Trigonal MgAl2HfO6 from first principles

MgAl2HfO6 was derived from MgSc2HfO6 (R3) by replacing Sc by Al.

Our DFT code relaxed the cell in PBEsol, with our DFT code's soft PAW datasets, plane waves to 420 eV, Gaussian smearing of 0.02 eV. That geometry also served for the hybrid HSE06 (our DFT code). A copy was also relaxed with the machine-learned potential MACE-MPA-0.

Computing times, on virtual CPUs of a shared AMD EPYC server
Method | k-points | One run
PBEsol (our DFT code) | 6×6×6 | 33 s on 1 CPU
r2SCAN (our DFT code) | 6×6×6 | 21 s on 1 CPU
mBEEF (VASP) | 6×6×6 | not given
DD-RSH-CAM (VASP) | 3×3×3 | not given
HSE06 (our DFT code) | 3×3×3 | 29 s on 1 CPU
RPA@r2SCAN (VASP) | n/a | not given
HSE06+BSE (VASP) | 5×5×5 | not given
MACE-MPA-0 | n/a | under 1 s on 1 CPU
One run is the wall time to compute the 10-atom cell from scratch, at fixed geometry with those k-points, plus any analysis of its bands, orbitals and charges, which differs between methods. One run of DD-RSH-CAM (VASP) leaves out the run for its permittivity. Semilocal runs correct the energies, forces and stresses of HSE06 (our DFT code) for a coarse k-mesh, and a single run's time leaves them out. The time of a method with +BSE in its name includes its semilocal bands and screening, but not the run whose gap it borrows. The RPA's time for a cell covers about twenty starts of its program, on the primitive cell and several k-meshes, which count as one run.

The HSE06 k-mesh is coarse, which can put its gap about 0.05 eV off.

data_MgAl2HfO6
_symmetry_space_group_name_H-M 'R3'
_symmetry_Int_Tables_number 146
_cell_length_a 5.04
_cell_length_b 5.04
_cell_length_c 13.259
_cell_angle_alpha 90
_cell_angle_beta 90
_cell_angle_gamma 120
loop_
_atom_site_label
_atom_site_fract_x
_atom_site_fract_y
_atom_site_fract_z
O1 0.3198 0.0415 0.1101
O2 0.2922 0.3507 0.2755
Mg1 0 0 0.9938
Al1 0 0 0.2087
Al2 0 0 0.7047
Hf1 0 0 0.4912

Property | PBEsol | HSE06 | MACE-MPA-0
Band gap (eV) | 5.13 | 6.94 | n/a
Formation energy (eV/atom) | −3.109 | n/a | −3.203
Volume per atom (Å³) | 9.72 | n/a | 9.99
Mean static permittivity | 13.1 | n/a | n/a
Bulk modulus (GPa) | 187 | n/a | 168
Harmonic-mean electron mass (m_e) | 0.616 | 0.653 | n/a

In PBEsol the gap is direct; the valence edge is mainly O p. mBEEF in the program VASP disagrees on the harmonic-mean electron mass, giving 1.080 m_e. r2SCAN in our DFT code disagrees on the harmonic-mean electron mass, giving 0.837 m_e. Excitons were added by the Bethe-Salpeter equation (HSE06+BSE, in VASP), on PBEsol bands moved rigidly to the gap of HSE06. In tests, such excitons' binding energies lay up to 35% above those of published calculations. The ions are held still. In a polar crystal their screening weakens the real binding, at times severalfold if it is well under 1 eV. The equation's k-mesh and limited bands can put its refractive index 5% off, or 10% near the absorption edge. HSE06's gap is often 1 to 3 eV too narrow in a wide-gap crystal, and about 1 eV in a thin film, which puts the excitons too low by as much, and an index up to 15% too high. In HSE06+BSE, the lowest direct exciton's binding energy is 0.76 eV, the lowest bright exciton's energy is 6.18 eV and the mean refractive index at 589 nm is 1.97. The binding energy counts from the smallest direct gap, and that exciton is dark or weak.

At 0 K, PBEsol finds no imaginary vibration at the zone centre. The RPA's numerical error is about 5 meV per atom in a crystal with a clear gap and 15 in one without, or at times three times that, so it doesn't resolve smaller differences. In RPA@r2SCAN (VASP), at the PBEsol geometry and so with some strain energy, this crystal's formation energy from the elements is −3.380 eV/atom.